La2YAlO6 (P-6m2)

La2YAlO6 was derived from La2ScAlO6 (P-6m2; itself made from YScO3 by substitution) by replacing Sc by Y.

How was it computed?
We optimised the atoms and lattice with plane-wave r2SCAN in VASP, keeping the symmetry. We then ran the hybrid PBEsol0 (VASP) on the result. For comparison we relaxed it with PBE (VASP).

Computing times, on virtual CPUs of a shared server
Method | k-points | One run
r2SCAN (VASP) | 8×8×2 | 11 min on 2 CPUs
PBE (VASP) | 8×8×2 | 2 min on 1 CPU
mBJ (VASP) | 8×8×2 | 9.7 min on 1 CPU
PBEsol0 (VASP) | 4×4×1 | 6.6 min on 1 CPU
One run is the wall time to compute the 10-atom cell from scratch, at fixed geometry with those k-points, plus any analysis of its bands, orbitals and charges, which differs between methods.

A machine-learned potential finds that this structure, once disturbed, distorts and gains at least 88 meV per atom. The PBEsol0 k-mesh misses a band edge, which was reached by a step of 0.14 eV along the r2SCAN bands.

Where are the atoms?
data_La2YAlO6
_symmetry_space_group_name_H-M 'P-6m2'
_symmetry_Int_Tables_number 187
_cell_length_a 3.811
_cell_length_b 3.811
_cell_length_c 12.057
_cell_angle_alpha 90
_cell_angle_beta 90
_cell_angle_gamma 120
loop_
_atom_site_label
_atom_site_fract_x
_atom_site_fract_y
_atom_site_fract_z
O1 0.6667 0.3333 0.3555
O2 0 0 0.5
O3 0 0 0
O4 0.3333 0.6667 0.1841
Al1 0.6667 0.3333 0.5
Y1 0.3333 0.6667 0
La1 0 0 0.2717

What is known of its stability?
At 0 K, the machine-learned potential MACE-MPA-0 finds it unstable, with imaginary vibration at the zone centre (down to 187i cm⁻¹).

What does the calculation predict?
Method | Band gap (eV) | Formation energy (eV/atom) | Volume per atom (Å³) | Harmonic-mean electron mass (m_e)
r2SCAN | 4.00 | −3.598 | 15.17 | n/a
PBEsol0 | 5.60 | n/a | n/a | n/a
PBE | 3.45 | −3.303 | 15.38 | 0.453

In r2SCAN the gap is indirect; the valence edge is mainly O p; the conduction edge is mainly Y d. mBJ in the program VASP disagrees on the harmonic-mean electron mass, giving 0.956 m_e.